Relaxed structures: YSc2InN4

Biaxial strain was applied to YSc2InN4 in the (001) plane. Positive strain is tensile. The atoms and the rest of the lattice relaxed, so that the only stress is the imposed one.

YSc2InN4 (P4mm), relaxed in MS0 (VASP):
{"group": "P4mm", "cell": {"a": 3.293, "c": 9.349}, "sites": [["In", "1a", 0, 0, 0.4889], ["N", "1a", 0, 0, 0.2442], ["N", "1a", 0, 0, 0.7646], ["N", "1b", 0.5, 0.5, 0.0105], ["N", "1b", 0.5, 0.5, 0.4907], ["Sc", "1a", 0, 0, 0.0065], ["Sc", "1b", 0.5, 0.5, 0.2452], ["Y", "1b", 0.5, 0.5, 0.7494]]}

YSc2InN4 (P4mm), +0.75% biaxial strain in the (001) plane, relaxed in r2SCAN (VASP):
{"group": "P4mm", "cell": {"a": 3.319, "c": 9.277}, "sites": [["In", "1a", 0, 0, 0.4902], ["N", "1a", 0, 0, 0.2435], ["N", "1a", 0, 0, 0.7629], ["N", "1b", 0.5, 0.5, 0.0105], ["N", "1b", 0.5, 0.5, 0.4905], ["Sc", "1a", 0, 0, 0.0072], ["Sc", "1b", 0.5, 0.5, 0.2447], ["Y", "1b", 0.5, 0.5, 0.7504]]}

YSc2InN4 (P4mm), +0.75% biaxial strain in the (001) plane, relaxed in PBEsol (Quantum ESPRESSO):
{"group": "P4mm", "cell": {"a": 3.288, "c": 9.232}, "sites": [["In", "1a", 0, 0, 0.4889], ["N", "1a", 0, 0, 0.2428], ["N", "1a", 0, 0, 0.7664], ["N", "1b", 0.5, 0.5, 0.0109], ["N", "1b", 0.5, 0.5, 0.4907], ["Sc", "1a", 0, 0, 0.0067], ["Sc", "1b", 0.5, 0.5, 0.2432], ["Y", "1b", 0.5, 0.5, 0.7504]]}

YSc2InN4 (P4mm), +0.75% biaxial strain in the (001) plane, relaxed in MS0 (VASP):
{"group": "P4mm", "cell": {"a": 3.317, "c": 9.297}, "sites": [["In", "1a", 0, 0, 0.4901], ["N", "1a", 0, 0, 0.2442], ["N", "1a", 0, 0, 0.7624], ["N", "1b", 0.5, 0.5, 0.0101], ["N", "1b", 0.5, 0.5, 0.4902], ["Sc", "1a", 0, 0, 0.0072], ["Sc", "1b", 0.5, 0.5, 0.2465], ["Y", "1b", 0.5, 0.5, 0.7493]]}

YSc2InN4 (P4mm), +1.5% biaxial strain in the (001) plane, relaxed in r2SCAN (VASP):
{"group": "P4mm", "cell": {"a": 3.344, "c": 9.229}, "sites": [["In", "1a", 0, 0, 0.491], ["N", "1a", 0, 0, 0.2436], ["N", "1a", 0, 0, 0.7615], ["N", "1b", 0.5, 0.5, 0.0103], ["N", "1b", 0.5, 0.5, 0.4902], ["Sc", "1a", 0, 0, 0.0076], ["Sc", "1b", 0.5, 0.5, 0.2455], ["Y", "1b", 0.5, 0.5, 0.7504]]}

YSc2InN4 (P4mm), +1.5% biaxial strain in the (001) plane, relaxed in PBEsol (Quantum ESPRESSO):
{"group": "P4mm", "cell": {"a": 3.313, "c": 9.182}, "sites": [["In", "1a", 0, 0, 0.4901], ["N", "1a", 0, 0, 0.2429], ["N", "1a", 0, 0, 0.7646], ["N", "1b", 0.5, 0.5, 0.0106], ["N", "1b", 0.5, 0.5, 0.4903], ["Sc", "1a", 0, 0, 0.0071], ["Sc", "1b", 0.5, 0.5, 0.2441], ["Y", "1b", 0.5, 0.5, 0.7504]]}

YSc2InN4 (P4mm), +1.5% biaxial strain in the (001) plane, relaxed in MS0 (VASP):
{"group": "P4mm", "cell": {"a": 3.342, "c": 9.25}, "sites": [["In", "1a", 0, 0, 0.4908], ["N", "1a", 0, 0, 0.2442], ["N", "1a", 0, 0, 0.7612], ["N", "1b", 0.5, 0.5, 0.0098], ["N", "1b", 0.5, 0.5, 0.49], ["Sc", "1a", 0, 0, 0.0075], ["Sc", "1b", 0.5, 0.5, 0.2471], ["Y", "1b", 0.5, 0.5, 0.7493]]}

YSc2InN4 (P4mm), +2.25% biaxial strain in the (001) plane, relaxed in r2SCAN (VASP):
{"group": "P4mm", "cell": {"a": 3.368, "c": 9.184}, "sites": [["In", "1a", 0, 0, 0.4917], ["N", "1a", 0, 0, 0.2437], ["N", "1a", 0, 0, 0.7604], ["N", "1b", 0.5, 0.5, 0.0101], ["N", "1b", 0.5, 0.5, 0.4899], ["Sc", "1a", 0, 0, 0.0078], ["Sc", "1b", 0.5, 0.5, 0.2461], ["Y", "1b", 0.5, 0.5, 0.7503]]}

YSc2InN4 (P4mm), +2.25% biaxial strain in the (001) plane, relaxed in PBEsol (Quantum ESPRESSO):
{"group": "P4mm", "cell": {"a": 3.337, "c": 9.137}, "sites": [["In", "1a", 0, 0, 0.491], ["N", "1a", 0, 0, 0.2429], ["N", "1a", 0, 0, 0.7632], ["N", "1b", 0.5, 0.5, 0.0104], ["N", "1b", 0.5, 0.5, 0.49], ["Sc", "1a", 0, 0, 0.0073], ["Sc", "1b", 0.5, 0.5, 0.2448], ["Y", "1b", 0.5, 0.5, 0.7504]]}

YSc2InN4 (P4mm), +2.25% biaxial strain in the (001) plane, relaxed in MS0 (VASP):
{"group": "P4mm", "cell": {"a": 3.367, "c": 9.206}, "sites": [["In", "1a", 0, 0, 0.4915], ["N", "1a", 0, 0, 0.2443], ["N", "1a", 0, 0, 0.7602], ["N", "1b", 0.5, 0.5, 0.0096], ["N", "1b", 0.5, 0.5, 0.49], ["Sc", "1a", 0, 0, 0.0076], ["Sc", "1b", 0.5, 0.5, 0.2475], ["Y", "1b", 0.5, 0.5, 0.7492]]}

YSc2InN4 (P4mm), +2.25% biaxial strain in the (001) plane, other dimensions held, relaxed in r2SCAN (VASP):
{"group": "P4mm", "cell": {"a": 3.368, "c": 9.328}, "sites": [["In", "1a", 0, 0, 0.4897], ["N", "1a", 0, 0, 0.2433], ["N", "1a", 0, 0, 0.7628], ["N", "1b", 0.5, 0.5, 0.011], ["N", "1b", 0.5, 0.5, 0.4901], ["Sc", "1a", 0, 0, 0.0078], ["Sc", "1b", 0.5, 0.5, 0.2447], ["Y", "1b", 0.5, 0.5, 0.7507]]}

YSc2InN4 (P4mm), +2.25% biaxial strain in the (001) plane, other dimensions held, relaxed in PBEsol (Quantum ESPRESSO):
{"group": "P4mm", "cell": {"a": 3.337, "c": 9.288}, "sites": [["In", "1a", 0, 0, 0.4883], ["N", "1a", 0, 0, 0.2424], ["N", "1a", 0, 0, 0.7665], ["N", "1b", 0.5, 0.5, 0.0114], ["N", "1b", 0.5, 0.5, 0.4903], ["Sc", "1a", 0, 0, 0.0072], ["Sc", "1b", 0.5, 0.5, 0.2429], ["Y", "1b", 0.5, 0.5, 0.751]]}

YSc2InN4 (P4mm), +2.25% biaxial strain in the (001) plane, other dimensions held, relaxed in MS0 (VASP):
{"group": "P4mm", "cell": {"a": 3.367, "c": 9.349}, "sites": [["In", "1a", 0, 0, 0.4897], ["N", "1a", 0, 0, 0.2439], ["N", "1a", 0, 0, 0.7623], ["N", "1b", 0.5, 0.5, 0.0104], ["N", "1b", 0.5, 0.5, 0.4897], ["Sc", "1a", 0, 0, 0.0078], ["Sc", "1b", 0.5, 0.5, 0.2465], ["Y", "1b", 0.5, 0.5, 0.7496]]}
